Computed properties of Ba2CuInO3S (P4/nmm)

Ba2CuInO3S was built from Sr2CuInO3S (P4/nmm) by replacing Sr by Ba.

Method
We optimised the atoms and lattice with plane-wave HSE06 in VASP, keeping the symmetry. We then ran local-orbital LDA+U (SIESTA; U = 5 eV on Cu 3d) on the result. For comparison we relaxed it with r2SCAN (VASP).

Computing times, on virtual CPUs of a shared Intel Xeon server
Method | k-points | One run
HSE06 (VASP) | 3×3×1 | not given
r2SCAN (VASP) | 6×6×2 | not given
LDA+U (SIESTA) | 6×6×2 | 84 s on 4 CPUs
M06-SX (VASP) | 3×3×1 | not given
One run is the wall time to compute the 16-atom cell from scratch, at fixed geometry with those k-points, plus any analysis of its bands, orbitals and charges, which differs between methods. Semilocal runs correct the energies, forces and stresses of HSE06 (VASP) for a coarse k-mesh, and a single run's time leaves them out.

The formation energy's elemental references include the S8 molecule. Optical values are for the mean permittivity over polarisations, from direct transitions, broadened by 0.1 eV or more, and lack excitons, local fields and phonons. They have a k-mesh of their own (10×10×4), which can leave them a few per cent off. For HSE06 they come from its own bands, often on a coarser mesh. The onset of absorption is not the band gap. In tests on known crystals, it was typically 23% too low in PBEsol and 8% too low in r2SCAN, but 9% too high with the hybrid HSE06. In tests on transparent crystals, the index at 589 nm was typically 11% too high in PBEsol and 6% too high in r2SCAN, and 3 or 4% off with the hybrid HSE06. The HSE06 k-mesh is coarse, which can put its gap about 0.1 eV off.

Structure
The crystal is tetragonal (P4/nmm). Its primitive cell in POSCAR format:
Ba2CuInO3S
1.0
4.1726 0 0
0 4.1726 0
0 0 16.3355
O S Cu Ba In
6 2 2 4 2
Direct
0.5 0 0.5691
0 0.5 0.4309
0 0 0.2793
0.5 0.5 0.7207
0.5 0.5 0.2793
0 0 0.7207
0.5 0 0.921
0 0.5 0.079
0 0 0
0.5 0.5 0
0.5 0 0.1737
0 0.5 0.8263
0.5 0 0.4127
0 0.5 0.5873
0.5 0 0.6975
0 0.5 0.3025

In has 5 O at 2.10 to 2.12 Å; Cu has 4 S at 2.45 Å.

Stability
At 0 K, the machine-learned potential MACE-MPA-0 finds it unstable, with imaginary vibration at the zone centre (down to 39i cm⁻¹).

Properties
Property | Method and value
Band gap (eV) | HSE06 gives 1.73, r2SCAN gives 0.89, LDA+U gives 0.62
Formation energy (eV/atom) | HSE06 gives −1.942, r2SCAN gives −2.079
Volume per atom (Å³) | HSE06 gives 17.78, r2SCAN gives 17.81
Onset of strong absorption (10 per μm), in eV | HSE06 gives 3.84, r2SCAN gives 2.98
Reflectance at 589 nm (%) | HSE06 gives 15.1, r2SCAN gives 17.9
Refractive index at 589 nm | HSE06 gives 2.27, r2SCAN gives 2.46

In HSE06 the gap is direct; the valence edge is mainly Cu d and S p.